Crystal record: ZrNi5Ag2 (I4/mmm)

ZrNi5Ag2 was built from ZrPd5Ag2 (I4/mmm) by replacing Pd by Ni.

The geometry is from r2SCAN (VASP, 450 eV cutoff) under symmetry constraints. Values from PBEsol (VASP) and the machine-learned potential MACE-MPA-0 follow a separate relaxation.

Computing times, on virtual CPUs of a shared Intel Xeon server
Method | k-points | One run
r2SCAN (VASP) | 10×10×10 | 3.8 min on 4 CPUs
PBEsol (VASP) | 10×10×10 | 3.4 min on 1 CPU
MACE-MPA-0 | n/a | under 1 s on 1 CPU
One run is the wall time to compute the 8-atom cell from scratch, at fixed geometry with those k-points, plus any analysis of its bands, orbitals and charges, which differs between methods.

The properties listed below are for a state with no moment on Ni. Optical values are for the mean permittivity over polarisations, from direct transitions, broadened by 0.1 eV or more, and lack excitons, local fields and phonons. They have a k-mesh of their own (14×14×14), which can leave them a few per cent off. Free electrons have Gaussian fillings of 0.2 eV here, and an assumed damping of 0.1 eV. In tests on known metals, the reflectance of orange or red light was typically 5 points off, but up to 30 in coloured ones such as copper and gold. In tests on known crystals, the index and extinction at 193 nm were typically 0.1 off, and at times 0.6. The density of states is a broadened average over interpolated bands, and can be 20% or more from the value at the Fermi level itself.

Tetragonal, I4/mmm (No. 139), with a = 3.822 Å, c = 14.588 Å
Zr 2a (0, 0, 0)
Ni 2b (0, 0, 1/2), 8g (0, 1/2, 0.1199)
Ag 4e (0, 0, 0.2514)

Formation energy (eV/atom): r2SCAN gives −0.048, PBEsol gives −0.103, MACE-MPA-0 gives −0.063
Volume per atom (Å³): r2SCAN gives 13.32, PBEsol gives 13.05, MACE-MPA-0 gives 13.78
Reflectance at 589 nm (%): r2SCAN gives 62.2, PBEsol gives 61.1
Refractive index at 589 nm: r2SCAN gives 2.73, PBEsol gives 2.78
Extinction coefficient at 193 nm: r2SCAN gives 1.86, PBEsol gives 1.91
Bulk modulus (GPa): MACE-MPA-0 gives 148
Density of states at E_F (states/eV per atom): r2SCAN gives 0.59, PBEsol gives 0.59

It has no band gap in r2SCAN, and the states at the Fermi level are mainly Ni d.

At 0 K, MACE-MPA-0 finds no imaginary vibration in a supercell of 32 atoms.